Relaxed structures: EuMnO2

Biaxial strain was applied to EuMnO2 in the (0001) plane. Positive strain is tensile. Indices refer to the conventional cell of the ordered crystal (R-3m). The atoms and the rest of the lattice relaxed, so that the only stress is the imposed one.

EuMnO2 (R-3m), -1% biaxial strain in the (0001) plane, spin-polarized, not the ground state, relaxed in PBE (VASP):
{"group": "R-3m", "cell": {"a": 3.387, "c": 16.207}, "sites": [["Eu", "3b", 0, 0, 0.5], ["Mn", "3a", 0, 0, 0], ["O", "6c", 0, 0, 0.2586]]}

EuMnO2 (R-3m), +1% biaxial strain in the (0001) plane, spin-polarized, not the ground state, relaxed in PBE (VASP):
{"group": "R-3m", "cell": {"a": 3.456, "c": 15.922}, "sites": [["Eu", "3b", 0, 0, 0.5], ["Mn", "3a", 0, 0, 0], ["O", "6c", 0, 0, 0.2581]]}

EuMnO2 (R-3m), +2% biaxial strain in the (0001) plane, spin-polarized, not the ground state, relaxed in PBE (VASP):
{"group": "R-3m", "cell": {"a": 3.49, "c": 15.783}, "sites": [["Eu", "3b", 0, 0, 0.5], ["Mn", "3a", 0, 0, 0], ["O", "6c", 0, 0, 0.2579]]}

EuMnO2 (R-3m), +2% biaxial strain in the (0001) plane, other dimensions held, spin-polarized, not the ground state, relaxed in PBE (VASP):
{"group": "R-3m", "cell": {"a": 3.49, "c": 16.059}, "sites": [["Eu", "3b", 0, 0, 0.5], ["Mn", "3a", 0, 0, 0], ["O", "6c", 0, 0, 0.2576]]}
